Relaxed structures: Ga5AlAs3Sb3

In Ga5AlAs3Sb3, one Ga atom in 10 (site 3 of 5) was replaced by Fe, Zn or Ge. All runs used one cell of 24 atoms, in which the atoms and the lattice relaxed.

Ga5AlAs3Sb3 (Pm), relaxed in PBEsol (VASP):
{"group": "Pm", "cell": {"a": 7.246, "b": 4.174, "c": 10.214, "beta": 90.0}, "sites": [["Al", "1a", 0.998, 0, 0.0107], ["As", "1a", 0.6667, 0, 0.5764], ["As", "1a", 0.9963, 0, 0.2517], ["As", "1b", 0.5015, 0.5, 0.2563], ["Ga", "1a", 0.3488, 0, 0.6631], ["Ga", "1a", 0.6651, 0, 0.3331], ["Ga", "1b", 0.1666, 0.5, 0.3212], ["Ga", "1b", 0.5033, 0.5, 0.0168], ["Ga", "1b", 0.8198, 0.5, 0.6563], ["Sb", "1a", 0.3371, 0, 0.922], ["Sb", "1b", 0.1672, 0.5, 0.5781], ["Sb", "1b", 0.8296, 0.5, 0.9143]]}

Ga5AlAs3Sb3 (Pm), relaxed in vdW-DF3-opt1 (Quantum ESPRESSO):
{"group": "Pm", "cell": {"a": 7.253, "b": 4.179, "c": 10.222, "beta": 90.0}, "sites": [["Al", "1a", 0.9978, 0, 0.0106], ["As", "1a", 0.6667, 0, 0.5763], ["As", "1a", 0.9963, 0, 0.2515], ["As", "1b", 0.5016, 0.5, 0.2563], ["Ga", "1a", 0.3491, 0, 0.6632], ["Ga", "1a", 0.6651, 0, 0.3332], ["Ga", "1b", 0.1665, 0.5, 0.3212], ["Ga", "1b", 0.5034, 0.5, 0.0169], ["Ga", "1b", 0.8197, 0.5, 0.6562], ["Sb", "1a", 0.3371, 0, 0.9222], ["Sb", "1b", 0.1673, 0.5, 0.578], ["Sb", "1b", 0.8295, 0.5, 0.9144]]}

Fe substituting for Ga (site 3 of 5) in Ga5AlAs3Sb3 (Pm), 1 in 10, spin-polarized, relaxed in PBEsol (VASP):
24
Lattice="-7.17 4.1375 0.0034 7.17 4.1375 -0.0034 0.005 -4.1375 -10.2693" pbc="T T T"
Al 0.024 -0.016 -10.148
Ga 3.582 2.069 -10.097
Al 0.024 4.154 -10.148
Fe -3.575 2.069 -10.005
As 0.023 0.003 -7.689
As -3.61 2.069 -7.676
As 3.566 2.069 -7.651
As 0.023 4.134 -7.689
Ga -1.199 -2.069 -6.981
Ga -1.213 2.069 -6.97
Ga -4.765 0.01 -6.842
Ga 2.405 -0.01 -6.846
As 2.388 0.005 -4.356
Sb 5.969 2.069 -4.358
As 2.388 4.133 -4.356
Sb -1.194 2.069 -4.335
Ga -5.877 2.069 -3.534
Ga 1.294 2.069 -3.514
Ga -2.498 4.137 -3.454
Ga 4.672 4.138 -3.458
Sb 1.363 2.069 -0.874
Sb 1.219 6.206 -0.901
Sb 4.699 4.039 -0.813
Sb -2.471 4.236 -0.809

Zn substituting for Ga (site 3 of 5) in Ga5AlAs3Sb3 (Pm), 1 in 10, relaxed in PBEsol (VASP):
24
Lattice="-7.1733 4.1507 -0.0036 7.1733 4.1507 0.0036 -0.005 -4.1507 -10.3016" pbc="T T T"
Al 0.007 -0.018 -10.181
Al 0.007 4.169 -10.181
Ga 3.587 2.075 -10.121
Zn -3.61 2.075 -10.035
As 0.02 0.003 -7.72
As -3.612 2.075 -7.654
As 3.562 2.075 -7.672
As 0.02 4.148 -7.72
Ga -1.2 -2.075 -6.999
Ga -1.215 2.075 -6.987
Ga -4.769 0.014 -6.861
Ga 2.404 -0.014 -6.857
As 2.386 0.007 -4.369
Sb -1.19 2.075 -4.37
Sb 5.968 2.075 -4.366
As 2.386 4.144 -4.369
Ga -5.879 2.075 -3.546
Ga 1.293 2.075 -3.519
Ga -2.499 4.142 -3.463
Ga 4.674 4.16 -3.46
Sb 1.271 2.075 -0.902
Sb 1.222 6.226 -0.899
Sb 4.724 4.108 -0.831
Sb -2.449 4.194 -0.834

Ge substituting for Ga (site 3 of 5) in Ga5AlAs3Sb3 (Pm), 1 in 10, relaxed in PBEsol (VASP):
24
Lattice="-7.264 4.1955 -0.0035 7.264 4.1955 0.0035 -0.005 -4.1955 -10.2451" pbc="T T T"
Al 0.026 0.023 -10.096
Ge -3.655 2.098 -10.089
Al 0.026 4.173 -10.096
Ga 3.569 2.098 -10.032
As 0.018 -0.003 -7.64
As -3.636 2.098 -7.603
As 3.621 2.098 -7.591
As 0.018 4.199 -7.64
Ga -1.214 -2.098 -6.954
Ga -1.196 2.098 -6.947
Ga 2.423 0.009 -6.84
Ga 2.423 4.187 -6.84
As 2.416 -0.007 -4.348
Sb -1.224 2.098 -4.308
Sb 6.053 2.098 -4.32
As 2.416 4.203 -4.348
Ga 1.32 2.098 -3.562
Ga -5.949 2.098 -3.548
Ga -2.541 4.205 -3.481
Ga 4.723 4.186 -3.478
Sb 1.193 2.098 -0.896
Sb 1.23 6.293 -0.893
Sb -2.431 4.154 -0.816
Sb 4.833 4.237 -0.812

Ge substituting for Ga (site 3 of 5) in Ga5AlAs3Sb3 (Pm), 1 in 10, relaxed in vdW-DF3-opt1 (Quantum ESPRESSO):
24
Lattice="-7.2721 4.2013 -0.003 7.2721 4.2013 0.003 -0.0042 -4.2013 -10.2565" pbc="T T T"
Al 0.028 0.022 -10.107
Ge -3.658 2.101 -10.093
Al 0.028 4.179 -10.107
Ga 3.571 2.101 -10.042
As 0.019 -0.003 -7.651
As 0.019 4.205 -7.651
As -3.639 2.101 -7.609
As 3.626 2.101 -7.601
Ga -1.214 -2.101 -6.961
Ga -1.195 2.101 -6.955
Ga 2.426 0.009 -6.848
Ga 2.426 4.192 -6.848
As 2.42 -0.007 -4.355
As 2.42 4.209 -4.355
Sb -1.225 2.101 -4.312
Sb 6.06 2.101 -4.325
Ga -5.953 2.101 -3.552
Ga 1.324 2.101 -3.571
Ga -2.546 4.211 -3.487
Ga 4.726 4.191 -3.484
Sb 1.198 2.101 -0.897
Sb 1.23 6.302 -0.893
Sb -2.436 4.161 -0.814
Sb 4.836 4.241 -0.811

Ge substituting for Ga (site 3 of 5) in Ga5AlAs3Sb3 (Pm), 1 in 10, relaxed in r2SCAN (GPAW):
24
Lattice="-7.2774 4.2035 -0.0042 7.2774 4.2035 0.0042 -0.0059 -4.2035 -10.2627" pbc="T T T"
Al 0.022 0.02 -10.121
Ge -3.665 2.102 -10.108
Ga 3.582 2.102 -10.06
Al 0.022 4.183 -10.121
As 0.018 -0.003 -7.666
As 0.018 4.207 -7.666
As -3.644 2.102 -7.621
As 3.627 2.102 -7.61
Ga -1.215 -2.102 -6.964
Ga -1.198 2.102 -6.959
Ga 2.425 0.009 -6.849
Ga 2.425 4.194 -6.849
As 2.42 -0.006 -4.349
Sb -1.224 2.102 -4.322
Sb 6.063 2.102 -4.328
As 2.42 4.21 -4.349
Ga 1.314 2.102 -3.556
Ga -5.967 2.102 -3.542
Ga -2.539 4.21 -3.487
Ga 4.738 4.197 -3.483
Sb 1.194 2.102 -0.888
Sb 1.231 6.305 -0.881
Sb -2.434 4.167 -0.816
Sb 4.843 4.24 -0.812
